Relaxed structures: Zr4C2SiSn

One point defect at a time was put into Zr4C2SiSn: C vacancy; Si-on-C antisite. The perfect cell has 32 atoms. Its lattice was held, and the atoms relaxed.

Zr4C2SiSn (P-6m2), relaxed in r2SCAN (VASP):
{"group": "P-6m2", "cell": {"a": 3.351, "c": 14.111}, "sites": [["C", "2i", "2/3", "1/3", 0.2614], ["Si", "1d", "1/3", "2/3", 0.5], ["Sn", "1a", 0, 0, 0], ["Zr", "2g", 0, 0, 0.3523], ["Zr", "2h", "1/3", "2/3", 0.1723]]}

Zr4C2SiSn (P-6m2), relaxed in PBEsol (VASP):
{"group": "P-6m2", "cell": {"a": 3.312, "c": 14.062}, "sites": [["C", "2i", "2/3", "1/3", 0.2611], ["Si", "1d", "1/3", "2/3", 0.5], ["Sn", "1a", 0, 0, 0], ["Zr", "2g", 0, 0, 0.352], ["Zr", "2h", "1/3", "2/3", 0.1721]]}

A neutral C vacancy in Zr4C2SiSn (P-6m2), 32-atom cell, relaxed in r2SCAN (VASP):
{"group": "P3m1", "cell": {"a": 6.701, "c": 14.111}, "sites": [["C", "1b", "1/3", "2/3", 0.7392], ["C", "3d", 0.3325, 0.1662, 0.7379], ["C", "3d", 0.3326, 0.1663, 0.2618], ["Si", "1c", "2/3", "1/3", 0.5002], ["Si", "3d", 0.1726, 0.3452, 0.4994], ["Sn", "1a", 0, 0, 0.9982], ["Sn", "3d", 0.5002, 0.0004, 0.9998], ["Zr", "1a", 0, 0, 0.3532], ["Zr", "1a", 0, 0, 0.6463], ["Zr", "1c", "2/3", "1/3", 0.1729], ["Zr", "1c", "2/3", "1/3", 0.8268], ["Zr", "3d", 0.1607, 0.3213, 0.1704], ["Zr", "3d", 0.1665, 0.3329, 0.8272], ["Zr", "3d", 0.5001, 0.0001, 0.6474], ["Zr", "3d", 0.5054, 0.0109, 0.3532]]}

A neutral C vacancy in Zr4C2SiSn (P-6m2), 32-atom cell, relaxed in PBEsol (VASP):
{"group": "P3m1", "cell": {"a": 6.624, "c": 14.062}, "sites": [["C", "1b", "1/3", "2/3", 0.7393], ["C", "3d", 0.3327, 0.1664, 0.7384], ["C", "3d", 0.3329, 0.1664, 0.2612], ["Si", "1c", "2/3", "1/3", 0.5005], ["Si", "3d", 0.1707, 0.3413, 0.4993], ["Sn", "1a", 0, 0, 0.9983], ["Sn", "3d", 0.5001, 0.0002, 0.9998], ["Zr", "1a", 0, 0, 0.3525], ["Zr", "1a", 0, 0, 0.6471], ["Zr", "1c", "2/3", "1/3", 0.1723], ["Zr", "1c", "2/3", "1/3", 0.8271], ["Zr", "3d", 0, 0.5, 0.6478], ["Zr", "3d", 0.1611, 0.3221, 0.1702], ["Zr", "3d", 0.1666, 0.3332, 0.8276], ["Zr", "3d", 0.5049, 0.0098, 0.3527]]}

A neutral Si-on-C antisite in Zr4C2SiSn (P-6m2), 32-atom cell, relaxed in r2SCAN (VASP):
{"group": "P3m1", "cell": {"a": 6.701, "c": 14.111}, "sites": [["C", "1a", 0, 0, 0.7375], ["C", "3d", 0.0011, 0.5005, 0.7392], ["C", "3d", 0.0019, 0.501, 0.2616], ["Si", "1a", 0, 0, 0.2607], ["Si", "1b", "1/3", "2/3", 0.5055], ["Si", "3d", 0.3499, 0.1749, 0.5016], ["Sn", "1c", "2/3", "1/3", 0.993], ["Sn", "3d", 0.1681, 0.3363, 0.9987], ["Zr", "1b", "1/3", "2/3", 0.1732], ["Zr", "1b", "1/3", "2/3", 0.8269], ["Zr", "1c", "2/3", "1/3", 0.3502], ["Zr", "1c", "2/3", "1/3", 0.6513], ["Zr", "3d", 0.1661, 0.3323, 0.6471], ["Zr", "3d", 0.1756, 0.3512, 0.3599], ["Zr", "3d", 0.3312, 0.1656, 0.8273], ["Zr", "3d", 0.3559, 0.1779, 0.165]]}

A neutral Si-on-C antisite in Zr4C2SiSn (P-6m2), 32-atom cell, relaxed in PBEsol (VASP):
{"group": "P3m1", "cell": {"a": 6.624, "c": 14.062}, "sites": [["C", "1a", 0, 0, 0.7381], ["C", "3d", 0.0009, 0.5004, 0.7394], ["C", "3d", 0.0014, 0.5007, 0.2613], ["Si", "1a", 0, 0, 0.2605], ["Si", "1b", "1/3", "2/3", 0.5058], ["Si", "3d", 0.3466, 0.1733, 0.5016], ["Sn", "1c", "2/3", "1/3", 0.9928], ["Sn", "3d", 0.1679, 0.3358, 0.9987], ["Zr", "1b", "1/3", "2/3", 0.1728], ["Zr", "1b", "1/3", "2/3", 0.8271], ["Zr", "1c", "2/3", "1/3", 0.3505], ["Zr", "1c", "2/3", "1/3", 0.6511], ["Zr", "3d", 0.1661, 0.3323, 0.6476], ["Zr", "3d", 0.1759, 0.3518, 0.3597], ["Zr", "3d", 0.3314, 0.1657, 0.8274], ["Zr", "3d", 0.3561, 0.1781, 0.1646]]}
